Relaxed structures: Y2Ni2Sn

Films of Y2Ni2Sn with (100) faces were cut to different thicknesses. Each has the bulk's composition, and bare surfaces. Indices refer to the conventional cell of the ordered crystal (P4/mbm). The in-plane lattice was held at the bulk's, and all atoms relaxed.

Y2Ni2Sn (P4/mbm), relaxed in PBEsol (VASP):
{"group": "P4/mbm", "cell": {"a": 7.269, "c": 3.62}, "sites": [["Ni", "4h", 0.1199, 0.3801, 0.5], ["Sn", "2b", 0, 0, 0.5], ["Y", "4g", 0.1757, 0.6757, 0]]}

The (100) surface of Y2Ni2Sn (P4/mbm), 3.6 Å film, relaxed in r2SCAN (VASP):
5
Lattice="7.3567 0 0 0 3.6505 0 0 0 15.5539" pbc="T T F"
Y 4.874 0 6.54
Ni 2.59 1.825 7.204
Sn 0 1.825 7.777
Ni 4.767 1.825 8.35
Y 2.483 0 9.014

The (100) surface of Y2Ni2Sn (P4/mbm), 3.6 Å film, relaxed in PBEsol (VASP):
5
Lattice="7.2693 0 0 0 3.6199 0 0 0 15.5539" pbc="T T F"
Y 4.774 0 6.526
Ni 2.549 1.81 7.216
Sn 0 1.81 7.777
Ni 4.72 1.81 8.338
Y 2.496 0 9.028

The (100) surface of Y2Ni2Sn (P4/mbm), 7.3 Å film, relaxed in r2SCAN (VASP):
10
Lattice="7.3567 0 0 0 3.6505 0 0 0 19.1886" pbc="T T F"
Y 4.95 0 6.602
Ni 2.732 1.825 6.981
Sn 0.028 1.825 7.76
Ni 4.608 1.825 8.54
Y 2.396 0 9.01
Y 6.074 0 10.179
Ni 0.929 1.825 10.649
Sn 3.706 1.825 11.429
Ni 6.411 1.825 12.208
Y 1.272 0 12.586

The (100) surface of Y2Ni2Sn (P4/mbm), 7.3 Å film, relaxed in PBEsol (VASP):
10
Lattice="7.2693 0 0 0 3.6199 0 0 0 19.1886" pbc="T T F"
Y 4.878 0 6.631
Ni 2.688 1.81 7.02
Sn 0.036 1.81 7.771
Ni 4.563 1.81 8.563
Y 2.374 0 9.025
Y 6.009 0 10.163
Ni 0.928 1.81 10.625
Sn 3.671 1.81 11.418
Ni 6.323 1.81 12.169
Y 1.243 0 12.558

The (100) surface of Y2Ni2Sn (P4/mbm), 10.9 Å film, relaxed in r2SCAN (VASP):
15
Lattice="7.3567 0 0 0 3.6505 0 0 0 22.8234" pbc="T T F"
Y 4.911 0 6.594
Ni 2.685 1.825 6.978
Sn 0.008 1.825 7.751
Ni 4.591 1.825 8.501
Y 2.391 0 9.014
Y 6.043 0 10.151
Ni 0.841 1.825 10.502
Sn 3.678 1.825 11.412
Ni 6.516 1.825 12.321
Y 1.314 0 12.672
Y 4.966 0 13.809
Ni 2.766 1.825 14.323
Sn 7.349 1.825 15.073
Ni 4.671 1.825 15.846
Y 2.446 0 16.229

The (100) surface of Y2Ni2Sn (P4/mbm), 10.9 Å film, relaxed in PBEsol (VASP):
15
Lattice="7.2693 0 0 0 3.6199 0 0 0 22.8234" pbc="T T F"
Y 4.829 0 6.641
Ni 2.634 1.81 7.034
Sn 0.002 1.81 7.787
Ni 4.547 1.81 8.544
Y 2.362 0 9.045
Y 5.973 0 10.166
Ni 0.842 1.81 10.506
Sn 3.635 1.81 11.412
Ni 6.427 1.81 12.317
Y 1.296 0 12.657
Y 4.907 0 13.779
Ni 2.722 1.81 14.28
Sn 7.267 1.81 15.036
Ni 4.635 1.81 15.789
Y 2.44 0 16.183
